HgZn7Se8 (P3m1)

This crystal was modelled from HgZn7S8 (P3m1; itself made from ZnS by substitution) by replacing S by Se.

How was it computed?
Structure relaxed by r2SCAN in our DFT code. Also run on that structure: the hybrid HSE06 (VASP).

Computing times, on virtual CPUs of a shared AMD EPYC server
Method | k-points | One run
r2SCAN (our DFT code) | 7×7×1 | 1.9 min on 1 CPU
r2SCAN+D4 (VASP) | 7×7×1 | not given
TASK (VASP) | 7×7×1 | not given
HSE06 (VASP) | 4×4×1 | not given
RS-DDH (VASP) | 4×4×1 | not given
One run is the wall time to compute the 16-atom cell from scratch, at fixed geometry with those k-points, plus any analysis of its bands, orbitals and charges, which differs between methods. One run of RS-DDH (VASP) leaves out the run for its permittivity.

Spin-orbit coupling is left out of the properties listed below, though the crystal holds Hg. For the thermal conductivity, force constants were fitted to randomly displaced supercells, with k-meshes of their own, for the phonons' Boltzmann equation with three-phonon, four-phonon and isotope scattering. The crystal is perfect, ordered and at its 0 K volume, and conduction and scattering by electrons are left out. With r2SCAN or PBEsol, half of about 90 measured crystals came within a fifth and nine in ten within a factor of 2, not counting the softest and most anharmonic, for which no value is given. Heat that tunnels between modes is added, by Wigner's formula. Where vibrations are sensitive to thermal motion, as here, PBEsol has typically come out a sixth too low. A random alloy can conduct several times less than an ordered one, and tens of times less if its masses differ widely. A learned potential lacks long-range dipole forces, and is typically 10 to 25% from DFT.

Where are the atoms?
The crystal is trigonal (P3m1). Its primitive cell in fractional coordinates:
a, b, c = 4.041, 4.041, 26.594 Å; α, β, γ = 90°, 90°, 120°
Se 0.3333 0.6667 0.5972
Se 0 0 0.9647
Se 0.6667 0.3333 0.2088
Se 0 0 0.3528
Se 0.6667 0.3333 0.8423
Se 0.6667 0.3333 0.4748
Se 0 0 0.7195
Se 0.3333 0.6667 0.0871
Zn 0.6667 0.3333 0.7499
Zn 0.6667 0.3333 0.117
Zn 0.3333 0.6667 0.9949
Zn 0 0 0.8726
Zn 0.6667 0.3333 0.3826
Zn 0.3333 0.6667 0.505
Zn 0 0 0.6274
Hg 0 0 0.2538

What is known of its stability?
At 0 K, r2SCAN finds no imaginary vibration at the zone centre.

What does the calculation predict?
Method | Band gap (eV) | Formation energy (eV/atom) | Volume per atom (Å³) | Mean lattice thermal conductivity at 300 K (W/(m K))
r2SCAN | 0.85 | −0.758 | 23.50 | 2.84
HSE06 | 1.35 | n/a | n/a | n/a

In r2SCAN the gap is direct; the valence edge is mainly Se p; the conduction edge is mainly Zn s and Se s. PBEsol in our DFT code disagrees on the band gap, giving 0.34 eV. Local-orbital PBEsol in the program SIESTA disagrees on the band gap, giving 0.39 eV.